Crystal record: Rb2TaNbO6 (I4mm)

This crystal was modelled from KNbO3 (P4mm) by replacing K by Rb, then replacing 50% of the Nb by Ta in an ordered pattern.

Method
Structure relaxed by PBE in the program GPAW. Also run on that structure: the hybrid HSE06@PBE (GPAW) and SCAN (VASP). Relaxed separately: the machine-learned potential SevenNet-l3i5+D3(BJ).

Computing times, on virtual CPUs of a shared server
Method | k-points | One run
PBE (GPAW) | 5×5×5 | 4.5 min on 2 CPUs
SCAN (VASP) | 5×5×5 | not given
HSE06@PBE (GPAW) | 3×3×3 | 2.8 min on 4 CPUs
SevenNet-l3i5+D3(BJ) | n/a | under 1 s on 1 CPU
One run is the wall time to compute the 10-atom cell from scratch, at fixed geometry with those k-points, plus any analysis of its bands, orbitals and charges, which differs between methods.

Structure
data_Rb2TaNbO6
_symmetry_space_group_name_H-M 'I4mm'
_symmetry_Int_Tables_number 107
_cell_length_a 5.439
_cell_length_b 5.439
_cell_length_c 11.493
_cell_angle_alpha 90
_cell_angle_beta 90
_cell_angle_gamma 90
loop_
_atom_site_label
_atom_site_fract_x
_atom_site_fract_y
_atom_site_fract_z
O1 0.2499 0.2499 0.4845
O2 0 0 0.1865
O3 0 0 0.6826
Rb1 0 0.5 0.2851
Ta1 0 0 0.0289
Nb1 0 0 0.5285

Rb has 8 O at 2.95 to 2.99 Å; Ta has 5 O at 1.81 to 1.99 Å; Nb has 5 O at 1.77 to 1.99 Å.

Properties
Property | Method and value
Band gap (eV) | PBE gives 1.93, HSE06@PBE gives 3.85, SCAN gives 2.30
Formation energy (eV/atom) | PBE gives −2.546, SevenNet-l3i5+D3(BJ) gives −2.532
Volume per atom (Å³) | PBE gives 17.00, SevenNet-l3i5+D3(BJ) gives 16.67
Bulk modulus (GPa) | SevenNet-l3i5+D3(BJ) gives 61

In PBE the gap is direct in this ordered cell; the valence edge is mainly O p; the conduction edge is mainly Nb d and Ta d.

Stability
At 0 K, SevenNet-l3i5+D3(BJ) finds no imaginary vibration in a supercell of 80 atoms.